Relaxed structures: CdZnTe2

In CdZnTe2, one Zn atom in 6 (site 1 of 3) was replaced by Li, Al or Cu. All runs used one cell of 24 atoms, in which the atoms and the lattice relaxed.

CdZnTe2 (P1), relaxed in r2SCAN:
24
Lattice="0.0011 -4.4519 -7.3623 -0.0005 -4.4519 7.3623 -11.6378 2.2267 0.0013" pbc="T T T"
Te -8.932 -2.225 -6.324
Cd -5.199 -4.451 -3.691
Zn -9.069 -2.226 -3.665
Zn -1.233 -2.226 -3.687
Te -10.336 -4.452 -2.859
Te -2.469 -4.452 -2.858
Te -10.337 0 -2.859
Te -6.609 -2.226 -2.65
Zn -6.508 -6.677 0.01
Cd -10.292 -4.451 -0.025
Cd -2.611 -4.452 -0.034
Zn -6.508 -2.225 0.01
Cd -10.292 0.001 -0.025
Cd -2.612 0 -0.034
Te -5.295 -4.451 0.834
Te -5.295 0.001 0.834
Te -1.268 -6.678 1.028
Te -8.933 -2.225 1.039
Te -1.268 -2.226 1.028
Cd -5.2 -4.451 3.672
Zn -9.07 -2.226 3.698
Zn -1.233 -2.226 3.676
Te -2.469 -4.452 4.504
Te -6.61 -2.225 4.713

CdZnTe2 (P1), relaxed in PBEsol:
24
Lattice="0.0013 -4.4123 -7.2914 -0.0003 -4.4124 7.2915 -11.5262 2.2074 0.0013" pbc="T T T"
Te -8.848 -2.205 -6.266
Cd -5.149 -4.412 -3.656
Zn -8.983 -2.206 -3.628
Zn -1.224 -2.206 -3.647
Te -10.237 -4.412 -2.83
Te -2.449 -4.413 -2.83
Te -10.237 0 -2.83
Te -6.542 -2.206 -2.628
Zn -6.441 -6.617 0.009
Cd -10.194 -4.411 -0.025
Cd -2.585 -4.412 -0.033
Zn -6.441 -2.205 0.009
Cd -10.194 0.001 -0.025
Cd -2.585 0 -0.033
Te -5.241 -4.411 0.827
Te -5.242 0.001 0.827
Te -1.256 -6.618 1.016
Te -8.849 -2.205 1.026
Te -1.256 -2.206 1.016
Cd -5.149 -4.412 3.636
Zn -1.225 -2.206 3.645
Zn -8.984 -2.206 3.663
Te -2.45 -4.413 4.462
Te -6.543 -2.206 4.663

Li substituting for Zn (site 1 of 3) in CdZnTe2 (P1), 1 in 6, relaxed in r2SCAN:
24
Lattice="-0.0131 -4.4235 -7.3802 0.0072 -4.4259 7.3816 -11.6757 2.2046 -0.0164" pbc="T T T"
Te -8.971 -2.243 -6.337
Cd -5.217 -4.396 -3.685
Zn -9.103 -2.249 -3.662
Zn -1.306 -2.215 -3.704
Te -2.527 -4.396 -2.888
Te -10.396 -0.006 -2.922
Te -10.319 -4.437 -2.832
Te -6.657 -2.195 -2.641
Cd -2.619 -4.373 -0.1
Cd -2.613 -0.054 -0.096
Cd -10.38 -0.006 -0.093
Zn -6.543 -6.645 -0.007
Cd -10.319 -4.43 -0.028
Zn -6.542 -2.209 0.018
Te -5.311 -4.432 0.832
Te -5.3 0 0.846
Te -1.293 -6.638 1.007
Te -1.264 -2.216 1.031
Te -8.965 -2.195 1.053
Cd -5.17 -4.46 3.675
Zn -9.067 -2.197 3.727
Li -1.198 -2.21 3.72
Te -2.497 -4.451 4.499
Te -6.6 -2.234 4.715

Li substituting for Zn (site 1 of 3) in CdZnTe2 (P1), 1 in 6, relaxed in PBEsol:
24
Lattice="-0.012 -4.3811 -7.3037 0.0087 -4.3829 7.3046 -11.5626 2.1868 -0.0166" pbc="T T T"
Te -8.888 -2.222 -6.275
Zn -1.291 -2.193 -3.666
Cd -5.165 -4.351 -3.65
Zn -9.013 -2.223 -3.625
Te -2.5 -4.36 -2.863
Te -10.296 -0.004 -2.89
Te -10.222 -4.394 -2.804
Te -6.587 -2.17 -2.618
Cd -2.592 -4.328 -0.1
Cd -2.587 -0.056 -0.096
Cd -10.292 -0.004 -0.09
Zn -6.476 -6.579 -0.009
Cd -10.22 -4.386 -0.027
Zn -6.476 -2.186 0.018
Te -5.254 -4.388 0.824
Te -5.243 0.003 0.836
Te -1.281 -6.572 0.99
Te -8.884 -2.169 1.038
Te -1.259 -2.194 1.04
Cd -5.113 -4.415 3.635
Zn -8.977 -2.176 3.688
Li -1.183 -2.185 3.698
Te -2.465 -4.399 4.447
Te -6.529 -2.211 4.659

Al substituting for Zn (site 1 of 3) in CdZnTe2 (P1), 1 in 6, relaxed in r2SCAN:
24
Lattice="0.0239 -4.5682 -7.3034 -0.0243 -4.5683 7.3034 -11.5687 2.2835 0.0382" pbc="T T T"
Te -8.88 -2.271 -6.282
Cd -5.163 -4.572 -3.638
Zn -9.02 -2.251 -3.621
Zn -1.198 -2.281 -3.642
Te -10.249 -4.57 -2.86
Te -2.394 -4.514 -2.815
Te -10.226 0.002 -2.818
Te -6.537 -2.295 -2.641
Zn -6.461 -6.848 0.029
Cd -10.228 -4.57 -0.007
Cd -2.606 -4.584 0.039
Zn -6.464 -2.288 0.02
Cd -10.188 0.001 0.016
Cd -2.605 0.014 0.037
Te -5.299 -4.565 0.838
Te -5.302 -0.003 0.826
Te -1.271 -6.853 1.007
Te -8.906 -2.297 1.018
Te -1.272 -2.285 1.052
Cd -5.205 -4.567 3.683
Zn -9.042 -2.319 3.677
Al -1.317 -2.286 3.734
Te -2.423 -4.623 4.486
Te -6.562 -2.275 4.67

Al substituting for Zn (site 1 of 3) in CdZnTe2 (P1), 1 in 6, relaxed in PBEsol:
24
Lattice="0.0251 -4.5224 -7.2326 -0.0251 -4.5228 7.2329 -11.4775 2.2612 0.0396" pbc="T T T"
Te -8.806 -2.247 -6.224
Cd -5.131 -4.526 -3.601
Zn -1.177 -2.259 -3.619
Zn -8.947 -2.228 -3.586
Te -10.154 -4.525 -2.829
Te -2.394 -4.455 -2.785
Te -10.145 0.003 -2.784
Te -6.487 -2.271 -2.615
Zn -6.401 -6.779 0.035
Cd -10.142 -4.525 -0.009
Cd -2.588 -4.533 0.041
Zn -6.405 -2.265 0.024
Cd -10.109 0.003 0.022
Cd -2.586 0.009 0.039
Te -5.254 -4.518 0.835
Te -5.257 -0.003 0.821
Te -1.256 -6.785 0.985
Te -8.833 -2.274 1.004
Te -1.257 -2.262 1.035
Zn -8.969 -2.294 3.639
Cd -5.172 -4.52 3.651
Al -1.31 -2.264 3.709
Te -2.424 -4.591 4.446
Te -6.512 -2.252 4.626

Cu substituting for Zn (site 1 of 3) in CdZnTe2 (P1), 1 in 6, relaxed in r2SCAN:
24
Lattice="-0.0017 -4.4144 -7.3619 0.001 -4.4146 7.362 -11.5867 2.2064 -0.0022" pbc="T T T"
Te -8.9 -2.212 -6.319
Cd -5.135 -4.41 -3.677
Zn -9.047 -2.237 -3.658
Zn -1.256 -2.208 -3.684
Te -2.418 -4.463 -2.88
Te -10.356 -4.416 -2.875
Te -10.302 -0.001 -2.866
Te -6.585 -2.21 -2.643
Cd -10.257 -4.415 -0.057
Cd -2.585 -4.379 -0.076
Cd -2.582 -0.035 -0.078
Zn -6.479 -6.623 0.006
Zn -6.482 -2.205 0.016
Cd -10.295 0 -0.036
Te -5.26 -4.414 0.844
Te -5.255 0.001 0.843
Te -1.276 -6.622 1.027
Te -8.903 -2.204 1.044
Te -1.27 -2.207 1.103
Cd -5.139 -4.421 3.684
Zn -9.042 -2.181 3.706
Cu -1.228 -2.209 3.678
Te -2.42 -4.366 4.481
Te -6.578 -2.206 4.712

Cu substituting for Zn (site 1 of 3) in CdZnTe2 (P1), 1 in 6, relaxed in PBEsol:
24
Lattice="-0.0012 -4.3716 -7.2909 0.0008 -4.3718 7.291 -11.4692 2.1853 -0.0016" pbc="T T T"
Te -8.813 -2.191 -6.26
Cd -5.078 -4.366 -3.639
Zn -8.956 -2.217 -3.62
Zn -1.252 -2.186 -3.643
Te -2.391 -4.43 -2.854
Te -10.261 -4.374 -2.847
Te -10.199 -0.001 -2.839
Te -6.514 -2.188 -2.62
Cd -10.156 -4.373 -0.057
Cd -2.556 -4.333 -0.079
Cd -2.554 -0.038 -0.081
Zn -6.41 -6.558 0.005
Zn -6.413 -2.183 0.016
Cd -10.196 0.001 -0.039
Te -5.201 -4.371 0.839
Te -5.197 0.001 0.839
Te -1.265 -6.557 1.015
Te -8.817 -2.181 1.032
Te -1.257 -2.186 1.101
Cu -1.217 -2.187 3.646
Cd -5.082 -4.379 3.65
Zn -8.952 -2.158 3.673
Te -2.393 -4.314 4.435
Te -6.507 -2.185 4.663
